Relaxed structures: SnGe7

In SnGe7, every Sn atom was replaced by Si or Pb. Each began in the structure of SnGe7, and the atoms and the lattice relaxed within its symmetry.

SnGe7 (I-42m), relaxed in r2SCAN:
{"group": "I-42m", "cell": {"a": 5.793, "c": 11.567}, "sites": [["Ge", "2a", 0, 0, 0], ["Ge", "4d", 0, 0.5, 0.25], ["Ge", "8i", 0.2378, 0.2378, 0.8708], ["Sn", "2b", 0, 0, 0.5]]}

SnGe7 (I-42m), relaxed in PBEsol:
{"group": "I-42m", "cell": {"a": 5.789, "c": 11.559}, "sites": [["Ge", "2a", 0, 0, 0], ["Ge", "4d", 0, 0.5, 0.25], ["Ge", "8i", 0.2377, 0.2377, 0.8707], ["Sn", "2b", 0, 0, 0.5]]}

SiGe7 (I-42m), relaxed in r2SCAN:
{"group": "I-42m", "cell": {"a": 5.641, "c": 11.283}, "sites": [["Ge", "2a", 0, 0, 0], ["Ge", "4d", 0, 0.5, 0.25], ["Ge", "8i", 0.2461, 0.2461, 0.3764], ["Si", "2b", 0, 0, 0.5]]}

SiGe7 (I-42m), relaxed in PBEsol:
{"group": "I-42m", "cell": {"a": 5.64, "c": 11.28}, "sites": [["Ge", "2a", 0, 0, 0], ["Ge", "4d", 0, 0.5, 0.25], ["Ge", "8i", 0.246, 0.246, 0.3765], ["Si", "2b", 0, 0, 0.5]]}

PbGe7 (I-42m), relaxed in r2SCAN:
{"group": "I-42m", "cell": {"a": 5.838, "c": 11.659}, "sites": [["Ge", "2a", 0, 0, 0], ["Ge", "4d", 0, 0.5, 0.25], ["Ge", "8i", 0.2332, 0.2332, 0.8691], ["Pb", "2b", 0, 0, 0.5]]}

PbGe7 (I-42m), relaxed in PBEsol:
{"group": "I-42m", "cell": {"a": 5.834, "c": 11.653}, "sites": [["Ge", "2a", 0, 0, 0], ["Ge", "4d", 0, 0.5, 0.25], ["Ge", "8i", 0.2331, 0.2331, 0.8689], ["Pb", "2b", 0, 0, 0.5]]}
